Relaxed structures: WMo2Mn

In WMo2Mn, every W atom was replaced by Ti, V, Fe or Re. Each began in the structure of WMo2Mn, and the atoms and the lattice relaxed within its symmetry.

WMo2Mn (F-43m), relaxed in PBEsol (our DFT code):
{"group": "F-43m", "cell": {"a": 6.105}, "sites": [["Mn", "4c", 0.25, 0.25, 0.25], ["Mo", "4b", 0, 0, 0.5], ["Mo", "4d", 0.25, 0.25, 0.75], ["W", "4a", 0, 0, 0]]}

WMo2Mn (F-43m), relaxed in AM05 (VASP):
{"group": "F-43m", "cell": {"a": 6.098}, "sites": [["Mn", "4c", 0.25, 0.25, 0.25], ["Mo", "4b", 0, 0, 0.5], ["Mo", "4d", 0.25, 0.25, 0.75], ["W", "4a", 0, 0, 0]]}

WMo2Mn (F-43m), relaxed in vdW-DF3-opt2 (Quantum ESPRESSO):
{"group": "F-43m", "cell": {"a": 6.13}, "sites": [["Mn", "4c", 0.25, 0.25, 0.25], ["Mo", "4b", 0, 0, 0.5], ["Mo", "4d", 0.25, 0.25, 0.75], ["W", "4a", 0, 0, 0]]}

WMo2Mn (F-43m), relaxed in MS2 (VASP):
{"group": "F-43m", "cell": {"a": 6.131}, "sites": [["Mn", "4c", 0.25, 0.25, 0.25], ["Mo", "4b", 0, 0, 0.5], ["Mo", "4d", 0.25, 0.25, 0.75], ["W", "4a", 0, 0, 0]]}

WMo2Mn (F-43m), relaxed in HSE06 (our DFT code):
{"group": "F-43m", "cell": {"a": 6.12}, "sites": [["Mn", "4c", 0.25, 0.25, 0.25], ["Mo", "4b", 0, 0, 0.5], ["Mo", "4d", 0.25, 0.25, 0.75], ["W", "4a", 0, 0, 0]]}

TiMo2Mn (F-43m), relaxed in AM05 (VASP):
{"group": "F-43m", "cell": {"a": 6.068}, "sites": [["Mn", "4c", 0.25, 0.25, 0.25], ["Mo", "4b", 0, 0, 0.5], ["Mo", "4d", 0.25, 0.25, 0.75], ["Ti", "4a", 0, 0, 0]]}

TiMo2Mn (F-43m), relaxed in MS2 (VASP):
{"group": "F-43m", "cell": {"a": 6.116}, "sites": [["Mn", "4c", 0.25, 0.25, 0.25], ["Mo", "4b", 0, 0, 0.5], ["Mo", "4d", 0.25, 0.25, 0.75], ["Ti", "4a", 0, 0, 0]]}

VMo2Mn (F-43m), relaxed in PBEsol (our DFT code):
{"group": "F-43m", "cell": {"a": 5.995}, "sites": [["Mn", "4b", 0, 0, 0.5], ["Mo", "4a", 0, 0, 0], ["Mo", "4d", 0.25, 0.25, 0.75], ["V", "4c", 0.25, 0.25, 0.25]]}

VMo2Mn (F-43m), relaxed in AM05 (VASP):
{"group": "F-43m", "cell": {"a": 5.989}, "sites": [["Mn", "4c", 0.25, 0.25, 0.25], ["Mo", "4b", 0, 0, 0.5], ["Mo", "4d", 0.25, 0.25, 0.75], ["V", "4a", 0, 0, 0]]}

VMo2Mn (F-43m), relaxed in vdW-DF3-opt2 (Quantum ESPRESSO):
{"group": "F-43m", "cell": {"a": 6.02}, "sites": [["Mn", "4c", 0.25, 0.25, 0.25], ["Mo", "4b", 0, 0, 0.5], ["Mo", "4d", 0.25, 0.25, 0.75], ["V", "4a", 0, 0, 0]]}

VMo2Mn (F-43m), relaxed in MS2 (VASP):
{"group": "F-43m", "cell": {"a": 6.034}, "sites": [["Mn", "4d", 0.25, 0.25, 0.75], ["Mo", "4b", 0, 0, 0.5], ["Mo", "4c", 0.25, 0.25, 0.25], ["V", "4a", 0, 0, 0]]}

VMo2Mn (F-43m), relaxed in HSE06 (our DFT code):
{"group": "F-43m", "cell": {"a": 6.009}, "sites": [["Mn", "4c", 0.25, 0.25, 0.25], ["Mo", "4b", 0, 0, 0.5], ["Mo", "4d", 0.25, 0.25, 0.75], ["V", "4a", 0, 0, 0]]}

FeMo2Mn (F-43m), spin-polarized, relaxed in PBEsol (our DFT code):
{"group": "F-43m", "cell": {"a": 5.942}, "sites": [["Fe", "4a", 0, 0, 0], ["Mn", "4c", 0.25, 0.25, 0.25], ["Mo", "4b", 0, 0, 0.5], ["Mo", "4d", 0.25, 0.25, 0.75]]}

FeMo2Mn (F-43m), spin-polarized, relaxed in AM05 (VASP):
{"group": "F-43m", "cell": {"a": 5.935}, "sites": [["Fe", "4a", 0, 0, 0], ["Mn", "4d", 0.25, 0.25, 0.75], ["Mo", "4b", 0, 0, 0.5], ["Mo", "4c", 0.25, 0.25, 0.25]]}

FeMo2Mn (F-43m), spin-polarized, relaxed in MS2 (VASP) (doubtful):
{"group": "F-43m", "cell": {"a": 6.011}, "sites": [["Fe", "4a", 0, 0, 0], ["Mn", "4c", 0.25, 0.25, 0.25], ["Mo", "4b", 0, 0, 0.5], ["Mo", "4d", 0.25, 0.25, 0.75]]}

FeMo2Mn (F-43m), spin-polarized, relaxed in HSE06 (our DFT code) (doubtful):
{"group": "F-43m", "cell": {"a": 6.22}, "sites": [["Fe", "4a", 0, 0, 0], ["Mn", "4c", 0.25, 0.25, 0.25], ["Mo", "4b", 0, 0, 0.5], ["Mo", "4d", 0.25, 0.25, 0.75]]}

ReMo2Mn (F-43m), spin-polarized, not the ground state, relaxed in PBEsol (our DFT code):
{"group": "F-43m", "cell": {"a": 6.106}, "sites": [["Mn", "4a", 0, 0, 0], ["Mo", "4b", 0, 0, 0.5], ["Mo", "4d", 0.25, 0.25, 0.75], ["Re", "4c", 0.25, 0.25, 0.25]]}

ReMo2Mn (F-43m), spin-polarized, not the ground state, relaxed in AM05 (VASP):
{"group": "F-43m", "cell": {"a": 6.096}, "sites": [["Mn", "4d", 0.25, 0.25, 0.75], ["Mo", "4b", 0, 0, 0.5], ["Mo", "4c", 0.25, 0.25, 0.25], ["Re", "4a", 0, 0, 0]]}

ReMo2Mn (F-43m), spin-polarized, not the ground state, relaxed in MS2 (VASP):
{"group": "F-43m", "cell": {"a": 6.139}, "sites": [["Mn", "4c", 0.25, 0.25, 0.25], ["Mo", "4b", 0, 0, 0.5], ["Mo", "4d", 0.25, 0.25, 0.75], ["Re", "4a", 0, 0, 0]]}

TiMo2Mn (F-43m), held on the lattice of WMo2Mn, relaxed in r2SCAN (our DFT code):
{"group": "F-43m", "cell": {"a": 6.139}, "sites": [["Mn", "4d", 0.25, 0.25, 0.75], ["Mo", "4b", 0, 0, 0.5], ["Mo", "4c", 0.25, 0.25, 0.25], ["Ti", "4a", 0, 0, 0]]}

TiMo2Mn (F-43m), held on the lattice of WMo2Mn, relaxed in PBEsol (our DFT code):
{"group": "F-43m", "cell": {"a": 6.105}, "sites": [["Mn", "4c", 0.25, 0.25, 0.25], ["Mo", "4b", 0, 0, 0.5], ["Mo", "4d", 0.25, 0.25, 0.75], ["Ti", "4a", 0, 0, 0]]}

TiMo2Mn (F-43m), held on the lattice of WMo2Mn, relaxed in AM05 (VASP):
{"group": "F-43m", "cell": {"a": 6.098}, "sites": [["Mn", "4d", 0.25, 0.25, 0.75], ["Mo", "4b", 0, 0, 0.5], ["Mo", "4c", 0.25, 0.25, 0.25], ["Ti", "4a", 0, 0, 0]]}

TiMo2Mn (F-43m), held on the lattice of WMo2Mn, relaxed in MS2 (VASP):
{"group": "F-43m", "cell": {"a": 6.131}, "sites": [["Mn", "4c", 0.25, 0.25, 0.25], ["Mo", "4b", 0, 0, 0.5], ["Mo", "4d", 0.25, 0.25, 0.75], ["Ti", "4a", 0, 0, 0]]}

TiMo2Mn (F-43m), held on the lattice of WMo2Mn, relaxed in HSE06 (our DFT code):
{"group": "F-43m", "cell": {"a": 6.12}, "sites": [["Mn", "4c", 0.25, 0.25, 0.25], ["Mo", "4b", 0, 0, 0.5], ["Mo", "4d", 0.25, 0.25, 0.75], ["Ti", "4a", 0, 0, 0]]}
